Relaxed structures: ZrCoGe

Films of ZrCoGe with (100) faces were cut to different thicknesses. Each has the bulk's composition, and bare surfaces. Indices refer to the conventional cell of the ordered crystal (P4/nmm). The in-plane lattice was held at the bulk's, and all atoms relaxed.

ZrCoGe (P4/nmm), relaxed in PBEsol (GPAW):
{"group": "P4/nmm", "origin": 2, "cell": {"a": 3.79, "c": 6.395}, "sites": [["Co", "2a", 0.25, 0.75, 0], ["Ge", "2c", 0.25, 0.25, 0.2312], ["Zr", "2c", 0.25, 0.25, 0.6784]]}

The (100) surface of ZrCoGe (P4/nmm), 3.8 Å film, relaxed in r2SCAN (VASP):
6
Lattice="3.8142 0 0 0 6.4278 0 0 0 14.8946" pbc="T T F"
Ge 1.907 5.164 6.227
Co 0 0.047 6.59
Zr 1.907 1.81 6.645
Zr 0 4.618 8.249
Co 1.907 6.381 8.305
Ge 0 1.264 8.667

The (100) surface of ZrCoGe (P4/nmm), 3.8 Å film, relaxed in PBEsol (GPAW):
6
Lattice="3.7905 0 0 0 6.3946 0 0 0 14.8946" pbc="T T F"
Ge 1.895 5.127 6.209
Co 0 0.074 6.593
Zr 1.895 1.836 6.676
Zr 0 4.559 8.218
Co 1.895 6.321 8.301
Ge 0 1.267 8.686

The (100) surface of ZrCoGe (P4/nmm), 5.7 Å film, relaxed in r2SCAN (VASP):
9
Lattice="3.8142 0 0 0 6.4278 0 0 0 16.7892" pbc="T T F"
Zr 1.907 1.664 6.326
Ge 1.907 5.123 6.365
Co 0 0.055 6.669
Co 1.907 0.098 8.395
Ge 0 1.624 8.395
Zr 0 4.467 8.395
Co 0 0.055 10.12
Ge 1.907 5.123 10.424
Zr 1.907 1.664 10.463

The (100) surface of ZrCoGe (P4/nmm), 5.7 Å film, relaxed in PBEsol (GPAW):
9
Lattice="3.7905 0 0 0 6.3946 0 0 0 16.7892" pbc="T T F"
Zr 1.895 1.751 6.407
Ge 1.895 5.065 6.366
Co 0 0.043 6.66
Co 1.895 0.06 8.395
Ge 0 1.587 8.395
Zr 0 4.406 8.395
Co 0 0.043 10.13
Zr 1.895 1.751 10.382
Ge 1.895 5.065 10.423

The (100) surface of ZrCoGe (P4/nmm), 7.6 Å film, relaxed in r2SCAN (VASP):
12
Lattice="3.8142 0 0 0 6.4278 0 0 0 18.6838" pbc="T T F"
Ge 1.907 5.24 6.288
Zr 1.907 1.836 6.507
Co 0 0.104 6.673
Zr 0 4.404 8.216
Co 1.907 0.072 8.417
Ge 0 1.555 8.499
Ge 1.907 4.872 10.185
Co 0 6.355 10.267
Zr 1.907 2.024 10.467
Co 1.907 6.324 12.011
Zr 0 4.592 12.177
Ge 0 1.187 12.396

The (100) surface of ZrCoGe (P4/nmm), 7.6 Å film, relaxed in PBEsol (GPAW):
12
Lattice="3.7905 0 0 0 6.3946 0 0 0 18.6838" pbc="T T F"
Ge 1.895 5.224 6.296
Zr 1.895 1.884 6.554
Co 0 0.135 6.683
Zr 0 4.375 8.208
Co 1.895 0.081 8.419
Ge 0 1.571 8.527
Ge 1.895 4.824 10.156
Co 0 6.314 10.264
Zr 1.895 2.019 10.476
Co 1.895 6.259 12.001
Zr 0 4.51 12.129
Ge 0 1.17 12.388

The (100) surface of ZrCoGe (P4/nmm), 9.5 Å film, relaxed in r2SCAN (VASP):
15
Lattice="3.8142 0 0 0 6.4278 0 0 0 20.5784" pbc="T T F"
Ge 1.907 5.153 6.302
Zr 1.907 1.73 6.445
Co 0 0.037 6.66
Zr 0 4.403 8.282
Co 1.907 0.025 8.409
Ge 0 1.525 8.427
Zr 1.907 2.083 10.289
Ge 1.907 4.932 10.289
Co 0 6.397 10.289
Co 1.907 0.025 12.169
Ge 0 1.525 12.151
Zr 0 4.403 12.296
Co 0 0.037 13.918
Zr 1.907 1.73 14.134
Ge 1.907 5.153 14.277

The (100) surface of ZrCoGe (P4/nmm), 9.5 Å film, relaxed in PBEsol (GPAW):
15
Lattice="3.7905 0 0 0 6.3946 0 0 0 20.5784" pbc="T T F"
Ge 1.895 5.107 6.327
Zr 1.895 1.773 6.503
Co 0 0.042 6.673
Zr 0 4.358 8.296
Co 1.895 0.015 8.418
Ge 0 1.522 8.453
Zr 1.895 2.082 10.289
Ge 1.895 4.885 10.289
Co 0 6.355 10.289
Ge 0 1.522 12.125
Co 1.895 0.015 12.161
Zr 0 4.358 12.282
Co 0 0.042 13.906
Zr 1.895 1.773 14.076
Ge 1.895 5.107 14.251
